Relaxed structures: GaNbO4

Films of GaNbO4 with (100) faces were cut to different thicknesses. Each has the bulk's composition, and bare surfaces. The in-plane lattice was held at the bulk's, and all atoms relaxed.

The (100) surface of GaNbO4 (C2/m), 6.0 Å film, relaxed in PBEsol (Quantum ESPRESSO):
12
Lattice="3.7919 0 0 0 6.6129 0 0 0 17.6721" pbc="T T F"
O 0.007 2.339 6.722
O 0.007 5.797 6.731
Ga 0.007 4.061 7.458
Nb 0.007 0.759 7.682
O 1.903 4.1 7.988
O 1.903 0.835 8.202
O 0.007 3.846 9.47
O 0.007 0.581 9.684
Nb 1.903 3.922 9.99
Ga 1.903 0.62 10.214
O 1.903 2.342 10.95
O 1.903 5.497 10.941

The (100) surface of GaNbO4 (C2/m), 11.9 Å film, relaxed in PBEsol (Quantum ESPRESSO):
24
Lattice="3.7919 0 0 0 6.6129 0 0 0 23.6352" pbc="T T F"
O 0.007 6.12 6.582
O 0.007 2.949 6.983
Nb 0.007 1.127 7.491
Ga 0.007 4.627 7.833
O 1.903 1.154 7.919
O 1.903 4.839 8.585
O 0.007 0.254 9.278
Ga 1.903 0.148 9.703
O 0.007 3.85 9.911
O 1.903 1.89 10.446
Nb 1.903 3.672 10.466
O 1.903 5.687 11.22
O 1.903 3.674 12.415
O 1.903 0.858 13.189
Nb 1.903 5.689 13.169
O 0.007 5.511 13.724
Ga 1.903 2.601 13.932
O 0.007 2.495 14.357
O 1.903 4.523 15.05
O 1.903 1.595 15.716
Ga 0.007 4.735 15.802
Nb 0.007 1.621 16.144
O 0.007 6.412 16.652
O 0.007 3.241 17.053

The (100) surface of GaNbO4 (C2/m), 17.9 Å film, relaxed in PBEsol (Quantum ESPRESSO):
36
Lattice="3.7919 0 0 0 6.6129 0 0 0 29.5983" pbc="T T F"
O 0.007 6.133 6.563
O 0.007 2.983 6.983
Nb 0.007 1.15 7.457
Ga 0.007 4.652 7.842
O 1.903 1.174 7.876
O 1.903 4.867 8.602
O 0.007 0.268 9.236
Ga 1.903 0.133 9.629
O 0.007 3.878 9.973
O 1.903 1.878 10.412
Nb 1.903 3.654 10.529
O 1.903 5.758 11.207
O 1.903 3.658 12.443
Nb 1.903 5.796 13.103
O 1.903 0.95 13.45
O 0.007 5.504 13.503
Ga 1.903 2.715 14.11
O 0.007 2.791 14.675
O 1.903 4.638 14.923
Ga 0.007 4.714 15.488
O 1.903 1.926 16.095
O 0.007 6.479 16.149
Nb 0.007 1.633 16.495
O 0.007 3.771 17.156
O 0.007 1.671 18.391
Nb 0.007 3.775 19.07
O 0.007 5.551 19.186
O 1.903 3.551 19.625
Ga 0.007 0.683 19.969
O 1.903 0.548 20.363
O 0.007 2.563 20.997
O 0.007 6.255 21.723
Ga 1.903 2.777 21.756
Nb 1.903 6.28 22.141
O 1.903 4.447 22.616
O 1.903 1.296 23.035
